Relaxed structures: Ca2CuO3

In Ca2CuO3, one Cu atom in 5 was replaced by Zn, Ge or Se. All runs used one cell of 30 atoms, in which the atoms and the lattice relaxed.

Zn substituting for Cu in Ca2CuO3 (Immm), 1 in 5, relaxed in r2SCAN:
{"group": "C2/m", "cell": {"a": 10.442, "b": 12.168, "c": 7.514, "beta": 128.37}, "sites": [["Ca", "4g", 0, 0.3511, 0], ["Ca", "8j", 0.1012, 0.1493, 0.4016], ["Ca", "8j", 0.199, 0.3492, 0.7983], ["Cu", "4i", 0.0978, 0.5, 0.3985], ["Cu", "4i", 0.2001, 0, 0.8017], ["O", "2c", 0, 0, 0.5], ["O", "4g", 0, 0.1644, 0], ["O", "4i", 0.1005, 0.5, 0.8982], ["O", "4i", 0.2017, 0, 0.3025], ["O", "8j", 0.0979, 0.3393, 0.3979], ["O", "8j", 0.2005, 0.1588, 0.8018], ["Zn", "2a", 0, 0, 0]]}

Zn substituting for Cu in Ca2CuO3 (Immm), 1 in 5, relaxed in PBEsol:
{"group": "C2/m", "cell": {"a": 10.396, "b": 12.07, "c": 7.484, "beta": 128.22}, "sites": [["Ca", "4g", 0, 0.3514, 0], ["Ca", "8j", 0.1013, 0.1492, 0.4019], ["Ca", "8j", 0.1989, 0.3493, 0.7982], ["Cu", "4i", 0.0978, 0.5, 0.3986], ["Cu", "4i", 0.1999, 0, 0.8016], ["O", "2c", 0, 0, 0.5], ["O", "4g", 0, 0.1646, 0], ["O", "4i", 0.1006, 0.5, 0.8981], ["O", "4i", 0.2021, 0, 0.3033], ["O", "8j", 0.0978, 0.3389, 0.3977], ["O", "8j", 0.2004, 0.1592, 0.8018], ["Zn", "2a", 0, 0, 0]]}

Zn substituting for Cu in Ca2CuO3 (Immm), 1 in 5, relaxed in r2SCAN+D3(BJ):
{"group": "C2/m", "cell": {"a": 10.367, "b": 12.127, "c": 7.464, "beta": 128.2}, "sites": [["Ca", "4g", 0, 0.3511, 0], ["Ca", "8j", 0.1012, 0.1494, 0.4016], ["Ca", "8j", 0.1991, 0.3491, 0.7983], ["Cu", "4i", 0.0978, 0.5, 0.3986], ["Cu", "4i", 0.2001, 0, 0.8017], ["O", "2c", 0, 0, 0.5], ["O", "4g", 0, 0.1645, 0], ["O", "4i", 0.1005, 0.5, 0.8982], ["O", "4i", 0.2017, 0, 0.3025], ["O", "8j", 0.098, 0.3391, 0.398], ["O", "8j", 0.2004, 0.159, 0.8017], ["Zn", "2a", 0, 0, 0]]}

Zn substituting for Cu in Ca2CuO3 (Immm), 1 in 5, relaxed in HSE06:
{"group": "C2/m", "cell": {"a": 10.47, "b": 12.186, "c": 7.535, "beta": 128.39}, "sites": [["Ca", "4g", 0, 0.3505, 0], ["Ca", "8j", 0.101, 0.1493, 0.4012], ["Ca", "8j", 0.1991, 0.3487, 0.798], ["Cu", "4i", 0.0975, 0.5, 0.3982], ["Cu", "4i", 0.2007, 0, 0.8021], ["O", "2c", 0, 0, 0.5], ["O", "4g", 0, 0.1651, 0], ["O", "4i", 0.1006, 0.5, 0.8982], ["O", "4i", 0.2012, 0, 0.3018], ["O", "8j", 0.0971, 0.3394, 0.3972], ["O", "8j", 0.2012, 0.1582, 0.8028], ["Zn", "2a", 0, 0, 0]]}

Ge substituting for Cu in Ca2CuO3 (Immm), 1 in 5, relaxed in r2SCAN:
30
Lattice="6.5624 -3.7401 0 4.9211 1.8687 -6.1212 4.9211 1.8687 6.1212" pbc="T T T"
Ca 6.575 -0.019 -4.288
Ca 9.803 0.034 -4.242
O 4.912 1.866 -4.131
O 13.045 -0.01 -2.016
O 3.265 0.015 -1.93
O 6.52 -0.008 -1.939
O 9.785 0.034 -1.938
Ca 8.146 1.851 -1.863
Ca 8.197 -1.88 -1.809
Ca 11.484 -1.829 -1.809
O 6.694 -1.972 0.011
O 3.336 -1.85 0.011
O 9.854 -1.853 0.011
Cu 3.311 0.02 0.011
Cu 6.554 -0.022 0.011
Cu 9.823 0.036 0.011
Cu 13.301 -0.006 0.011
Ge 15.932 -0.012 0.011
O 6.596 1.852 0.011
O 10.025 1.98 0.011
Ca 8.197 -1.88 1.831
Ca 11.484 -1.829 1.831
Ca 8.146 1.851 1.885
O 3.265 0.015 1.952
O 6.52 -0.008 1.961
O 9.785 0.034 1.96
O 13.045 -0.01 2.038
O 4.912 1.866 4.154
Ca 6.575 -0.019 4.311
Ca 9.803 0.034 4.265

Ge substituting for Cu in Ca2CuO3 (Immm), 1 in 5, relaxed in PBEsol:
30
Lattice="6.5113 -3.7614 0 4.8837 1.8811 -6.0447 4.8837 1.8811 6.0447" pbc="T T T"
Ca 6.516 -0.022 -4.246
Ca 9.725 0.059 -4.203
O 4.926 1.881 -4.101
O 12.97 -0.006 -1.977
O 3.26 0.018 -1.919
O 6.493 0 -1.93
O 9.733 0.021 -1.929
Ca 8.136 -1.885 -1.787
Ca 11.395 -1.838 -1.787
Ca 8.084 1.842 -1.827
O 3.267 -1.855 0.011
O 6.571 -1.934 0.011
O 9.764 -1.869 0.011
Cu 3.284 0.021 0.011
Cu 6.511 -0.008 0.011
Cu 9.751 0.017 0.011
Cu 13.184 0.001 0.011
Ge 15.81 -0.002 0.011
O 6.513 1.865 0.011
O 9.85 1.946 0.011
Ca 8.136 -1.885 1.809
Ca 11.395 -1.838 1.81
Ca 8.084 1.842 1.849
O 3.26 0.018 1.941
O 6.493 0 1.952
O 9.733 0.021 1.951
O 12.97 -0.006 1.999
O 4.926 1.881 4.123
Ca 9.725 0.059 4.225
Ca 6.516 -0.022 4.269

Ge substituting for Cu in Ca2CuO3 (Immm), 1 in 5, relaxed in r2SCAN+D3(BJ):
30
Lattice="6.5119 -3.7306 0 4.8831 1.864 -6.0958 4.8831 1.864 6.0958" pbc="T T T"
Ca 6.524 -0.019 -4.27
Ca 9.728 0.035 -4.226
O 4.88 1.861 -4.12
O 12.947 -0.009 -2.01
O 3.242 0.015 -1.925
O 6.471 -0.007 -1.935
O 9.714 0.031 -1.934
Ca 8.084 1.843 -1.853
Ca 8.136 -1.873 -1.801
Ca 11.395 -1.825 -1.804
O 6.632 -1.961 0.011
O 3.303 -1.845 0.011
O 9.778 -1.848 0.011
Cu 3.286 0.02 0.011
Cu 6.502 -0.021 0.011
Cu 9.748 0.033 0.011
Cu 13.2 -0.005 0.011
Ge 15.807 -0.011 0.011
O 6.543 1.848 0.011
O 9.932 1.968 0.011
Ca 8.136 -1.873 1.824
Ca 11.395 -1.825 1.826
O 3.242 0.015 1.948
Ca 8.084 1.843 1.876
O 6.471 -0.007 1.958
O 9.714 0.031 1.957
O 12.947 -0.009 2.033
O 4.88 1.861 4.142
Ca 9.728 0.035 4.248
Ca 6.524 -0.019 4.293

Se substituting for Cu in Ca2CuO3 (Immm), 1 in 5, relaxed in r2SCAN:
{"group": "C2/m", "cell": {"a": 10.503, "b": 12.176, "c": 7.556, "beta": 128.43}, "sites": [["Ca", "4g", 0, 0.354, 0], ["Ca", "8j", 0.1006, 0.1494, 0.4033], ["Ca", "8j", 0.1988, 0.3497, 0.8009], ["Cu", "4i", 0.0933, 0.5, 0.3926], ["Cu", "4i", 0.198, 0, 0.7992], ["O", "2c", 0, 0, 0.5], ["O", "4g", 0, 0.1697, 0], ["O", "4i", 0.1037, 0.5, 0.9036], ["O", "4i", 0.2085, 0, 0.312], ["O", "8j", 0.0971, 0.3398, 0.3975], ["O", "8j", 0.1994, 0.16, 0.798], ["Se", "2a", 0, 0, 0]]}

Se substituting for Cu in Ca2CuO3 (Immm), 1 in 5, relaxed in PBEsol:
{"group": "C2/m", "cell": {"a": 10.452, "b": 12.085, "c": 7.522, "beta": 128.31}, "sites": [["Ca", "4g", 0, 0.3543, 0], ["Ca", "8j", 0.1009, 0.1493, 0.4038], ["Ca", "8j", 0.1986, 0.3496, 0.8008], ["Cu", "4i", 0.0934, 0.5, 0.3932], ["Cu", "4i", 0.1974, 0, 0.7997], ["O", "2c", 0, 0, 0.5], ["O", "4g", 0, 0.17, 0], ["O", "4i", 0.1038, 0.5, 0.9032], ["O", "4i", 0.2083, 0, 0.3118], ["O", "8j", 0.0973, 0.3396, 0.3978], ["O", "8j", 0.1992, 0.1602, 0.7979], ["Se", "2a", 0, 0, 0]]}

Se substituting for Cu in Ca2CuO3 (Immm), 1 in 5, relaxed in r2SCAN+D3(BJ):
{"group": "C2/m", "cell": {"a": 10.427, "b": 12.136, "c": 7.505, "beta": 128.26}, "sites": [["Ca", "4g", 0, 0.354, 0], ["Ca", "8j", 0.1007, 0.1495, 0.4034], ["Ca", "8j", 0.1989, 0.3495, 0.8009], ["Cu", "4i", 0.0933, 0.5, 0.3928], ["Cu", "4i", 0.1979, 0, 0.7993], ["O", "2c", 0, 0, 0.5], ["O", "4g", 0, 0.1698, 0], ["O", "4i", 0.1037, 0.5, 0.9035], ["O", "4i", 0.2084, 0, 0.3119], ["O", "8j", 0.0974, 0.3396, 0.3978], ["O", "8j", 0.1994, 0.1602, 0.798], ["Se", "2a", 0, 0, 0]]}

Se substituting for Cu in Ca2CuO3 (Immm), 1 in 5, relaxed in HISS:
{"group": "C2/m", "cell": {"a": 10.481, "b": 12.152, "c": 7.538, "beta": 128.44}, "sites": [["Ca", "4g", 0, 0.3525, 0], ["Ca", "8j", 0.1005, 0.1493, 0.4029], ["Ca", "8j", 0.1985, 0.3492, 0.8003], ["Cu", "4i", 0.0935, 0.5, 0.3925], ["Cu", "4i", 0.1979, 0, 0.8007], ["O", "2c", 0, 0, 0.5], ["O", "4g", 0, 0.1677, 0], ["O", "4i", 0.104, 0.5, 0.9047], ["O", "4i", 0.2067, 0, 0.3086], ["O", "8j", 0.0962, 0.34, 0.396], ["O", "8j", 0.2005, 0.1589, 0.7995], ["Se", "2a", 0, 0, 0]]}

Se substituting for Cu in Ca2CuO3 (Immm), 1 in 5, relaxed in HSE06:
{"group": "C2/m", "cell": {"a": 10.532, "b": 12.175, "c": 7.575, "beta": 128.46}, "sites": [["Ca", "4g", 0, 0.3529, 0], ["Ca", "8j", 0.1004, 0.1493, 0.4029], ["Ca", "8j", 0.1987, 0.3495, 0.8006], ["Cu", "4i", 0.0934, 0.5, 0.3925], ["Cu", "4i", 0.198, 0, 0.8004], ["O", "2c", 0, 0, 0.5], ["O", "4g", 0, 0.1684, 0], ["O", "4i", 0.1038, 0.5, 0.9043], ["O", "4i", 0.2071, 0, 0.3095], ["O", "8j", 0.0963, 0.3398, 0.3962], ["O", "8j", 0.2003, 0.1596, 0.7992], ["Se", "2a", 0, 0, 0]]}
